Relaxed structures: Bi2Te3

A uniaxial stress strained Bi2Te3 along [0001]. Positive strain is tensile. The atoms and the rest of the lattice relaxed, so that the only stress is the imposed one.

Bi2Te3 (R-3m), relaxed in HSE06+D3 (VASP):
{"group": "R-3m", "cell": {"a": 4.381, "c": 31.096}, "sites": [["Bi", "6c", 0, 0, 0.3986], ["Te", "3a", 0, 0, 0], ["Te", "6c", 0, 0, 0.2134]]}

Bi2Te3 (R-3m), relaxed in rVV10 (our DFT code):
{"group": "R-3m", "cell": {"a": 4.492, "c": 31.015}, "sites": [["Bi", "6c", 0, 0, 0.4], ["Te", "3a", 0, 0, 0], ["Te", "6c", 0, 0, 0.2106]]}

Bi2Te3 (R-3m), relaxed in LDA (CP2K):
{"group": "R-3m", "cell": {"a": 4.373, "c": 30.025}, "sites": [["Bi", "6c", 0, 0, 0.4], ["Te", "3a", 0, 0, 0], ["Te", "6c", 0, 0, 0.2095]]}

Bi2Te3 (R-3m), +0.8% uniaxial strain along [0001], relaxed in HSE06+D3 (VASP):
{"group": "R-3m", "cell": {"a": 4.373, "c": 31.419}, "sites": [["Bi", "6c", 0, 0, 0.3982], ["Te", "3a", 0, 0, 0], ["Te", "6c", 0, 0, 0.2142]]}

Bi2Te3 (R-3m), +0.8% uniaxial strain along [0001], relaxed in rVV10 (our DFT code):
{"group": "R-3m", "cell": {"a": 4.481, "c": 31.265}, "sites": [["Bi", "6c", 0, 0, 0.3998], ["Te", "3a", 0, 0, 0], ["Te", "6c", 0, 0, 0.211]]}

Bi2Te3 (R-3m), +0.8% uniaxial strain along [0001], relaxed in r2SCAN+D3(BJ) (our DFT code):
{"group": "R-3m", "cell": {"a": 4.387, "c": 31.612}, "sites": [["Bi", "6c", 0, 0, 0.3981], ["Te", "3a", 0, 0, 0], ["Te", "6c", 0, 0, 0.2143]]}

Bi2Te3 (R-3m), +0.8% uniaxial strain along [0001], relaxed in LDA (CP2K):
{"group": "R-3m", "cell": {"a": 4.363, "c": 30.265}, "sites": [["Bi", "6c", 0, 0, 0.3998], ["Te", "3a", 0, 0, 0], ["Te", "6c", 0, 0, 0.2099]]}

Bi2Te3 (R-3m), +1.6% uniaxial strain along [0001], relaxed in HSE06+D3 (VASP):
{"group": "R-3m", "cell": {"a": 4.368, "c": 31.668}, "sites": [["Bi", "6c", 0, 0, 0.3979], ["Te", "3a", 0, 0, 0], ["Te", "6c", 0, 0, 0.2149]]}

Bi2Te3 (R-3m), +1.6% uniaxial strain along [0001], relaxed in rVV10 (our DFT code):
{"group": "R-3m", "cell": {"a": 4.473, "c": 31.513}, "sites": [["Bi", "6c", 0, 0, 0.3996], ["Te", "3a", 0, 0, 0], ["Te", "6c", 0, 0, 0.2115]]}

Bi2Te3 (R-3m), +1.6% uniaxial strain along [0001], relaxed in r2SCAN+D3(BJ) (our DFT code):
{"group": "R-3m", "cell": {"a": 4.38, "c": 31.863}, "sites": [["Bi", "6c", 0, 0, 0.3978], ["Te", "3a", 0, 0, 0], ["Te", "6c", 0, 0, 0.2149]]}

Bi2Te3 (R-3m), +1.6% uniaxial strain along [0001], relaxed in LDA (CP2K):
{"group": "R-3m", "cell": {"a": 4.354, "c": 30.505}, "sites": [["Bi", "6c", 0, 0, 0.3996], ["Te", "3a", 0, 0, 0], ["Te", "6c", 0, 0, 0.2103]]}

Bi2Te3 (R-3m), +2.4% uniaxial strain along [0001], relaxed in HSE06+D3 (VASP):
{"group": "R-3m", "cell": {"a": 4.363, "c": 31.918}, "sites": [["Bi", "6c", 0, 0, 0.3976], ["Te", "3a", 0, 0, 0], ["Te", "6c", 0, 0, 0.2156]]}

Bi2Te3 (R-3m), +2.4% uniaxial strain along [0001], relaxed in rVV10 (our DFT code):
{"group": "R-3m", "cell": {"a": 4.464, "c": 31.761}, "sites": [["Bi", "6c", 0, 0, 0.3993], ["Te", "3a", 0, 0, 0], ["Te", "6c", 0, 0, 0.2119]]}

Bi2Te3 (R-3m), +2.4% uniaxial strain along [0001], relaxed in r2SCAN+D3(BJ) (our DFT code):
{"group": "R-3m", "cell": {"a": 4.375, "c": 32.114}, "sites": [["Bi", "6c", 0, 0, 0.3975], ["Te", "3a", 0, 0, 0], ["Te", "6c", 0, 0, 0.2155]]}

Bi2Te3 (R-3m), +2.4% uniaxial strain along [0001], relaxed in LDA (CP2K):
{"group": "R-3m", "cell": {"a": 4.345, "c": 30.745}, "sites": [["Bi", "6c", 0, 0, 0.3994], ["Te", "3a", 0, 0, 0], ["Te", "6c", 0, 0, 0.2108]]}

Bi2Te3 (R-3m), +2.4% uniaxial strain along [0001], other dimensions held, relaxed in HSE06+D3 (VASP):
{"group": "R-3m", "cell": {"a": 4.38, "c": 31.918}, "sites": [["Bi", "6c", 0, 0, 0.3974], ["Te", "3a", 0, 0, 0], ["Te", "6c", 0, 0, 0.2159]]}

Bi2Te3 (R-3m), +2.4% uniaxial strain along [0001], other dimensions held, relaxed in rVV10 (our DFT code):
{"group": "R-3m", "cell": {"a": 4.492, "c": 31.761}, "sites": [["Bi", "6c", 0, 0, 0.3992], ["Te", "3a", 0, 0, 0], ["Te", "6c", 0, 0, 0.2124]]}

Bi2Te3 (R-3m), +2.4% uniaxial strain along [0001], other dimensions held, relaxed in r2SCAN+D3(BJ) (our DFT code):
{"group": "R-3m", "cell": {"a": 4.393, "c": 32.114}, "sites": [["Bi", "6c", 0, 0, 0.3973], ["Te", "3a", 0, 0, 0], ["Te", "6c", 0, 0, 0.2159]]}

Bi2Te3 (R-3m), +2.4% uniaxial strain along [0001], other dimensions held, relaxed in LDA (CP2K):
{"group": "R-3m", "cell": {"a": 4.373, "c": 30.745}, "sites": [["Bi", "6c", 0, 0, 0.3992], ["Te", "3a", 0, 0, 0], ["Te", "6c", 0, 0, 0.2113]]}
